Magnetic moments of EuPd2Bi2 (P4/nmm)

The starting structure is Materials Project mp-1080767.

Method
VASP relaxed the atoms and the lattice in PBE+U, with PBE PAW potentials (Pd, Eu, Bi), a 520 eV cutoff, Gaussian smearing of 0.1 eV, U = 6 eV on Eu f and 4×4×3 k-points along the computed cell's own vectors. The spins are collinear and spin–orbit coupling is left out, so no moment has an orbital part. An atom's moment is the part within a sphere round it, so the atoms' moments needn't add up to the cell's. In a test, a search of spin orders like the one below ended with antiparallel spins for three in four known antiferromagnets, and with parallel ones for seven in eight ferromagnets.

Computing times, on virtual CPUs of a shared server
Method | k-points | Work | Runs | Total CPU time
PBE+U (VASP) | 4×4×3 | 1 cell of 20 atoms, relaxed | 10 | 23 h
A total includes any relaxation, mostly from another method's geometry, and further runs for band edges, spin states, other properties or references, whose cells and meshes can differ.

A machine-learned potential finds that the relaxed structure, once disturbed, distorts and gains about 8 meV per atom or more. The PBE+U formation energy is against the pure elements, each relaxed by the same method, and has no fitted corrections. In a test on known compounds, such values lay typically 0.05 eV per atom from measured enthalpies, and over 0.18 in one case of ten. It doesn't show whether the crystal is stable against other compounds.

Structure
The crystal is tetragonal (P4/nmm). Its 20-atom cell in extended XYZ format, in Å:
20
Lattice="-4.8829 -4.8829 0 -4.8829 4.8829 0 0 0 -10.9131" pbc="T T T"
Pd 0 0 0
Pd -2.441 -2.441 0
Pd -4.883 -2.441 -4.043
Pd -7.324 0 -6.87
Pd -4.883 0 0
Pd -2.441 2.441 0
Pd -4.883 2.441 -4.043
Pd -2.441 0 -6.87
Eu -4.883 -2.441 -8.354
Eu -7.324 0 -2.559
Eu -4.883 2.441 -8.354
Eu -2.441 0 -2.559
Bi 0 0 -5.457
Bi -2.441 -2.441 -5.457
Bi -4.883 -2.441 -1.336
Bi -7.324 0 -9.577
Bi -4.883 0 -5.457
Bi -2.441 2.441 -5.457
Bi -4.883 2.441 -1.336
Bi -2.441 0 -9.577

Spin moments in μB, in the same order of atoms:
PBE+U: 0.00 0.00 −0.01 −0.01 0.00 0.00 0.01 0.01 6.75 6.75 −6.75 −6.75 0.00 0.00 0.00 0.00 0.00 0.00 0.00 0.00

Results
Property | Method and value
Net spin moment of the 20-atom cell | PBE+U gives 0.00 μB
Formation energy | PBE+U gives −0.583 eV/atom
Volume | PBE+U gives 26.02 Å³ per atom

In PBE+U the state given has antiparallel spins that cancel, and no gap or one of under 0.1 eV. Its spins started with sizes of 7 μB on Eu. The cell was doubled to hold this order. The crystal was first relaxed from a start with parallel spins, and two other patterns of signs were then tried at that geometry. The lower lay 1 meV per atom of Eu below the first state, so it was relaxed in its turn and is the one given. The first had parallel spins, with a net moment of 28.38 μB for this cell. So small a difference leaves the true order open. The relaxation kept the symmetry of the atoms and their starting spins. Any distortions of under 0.02 Å were then averaged out.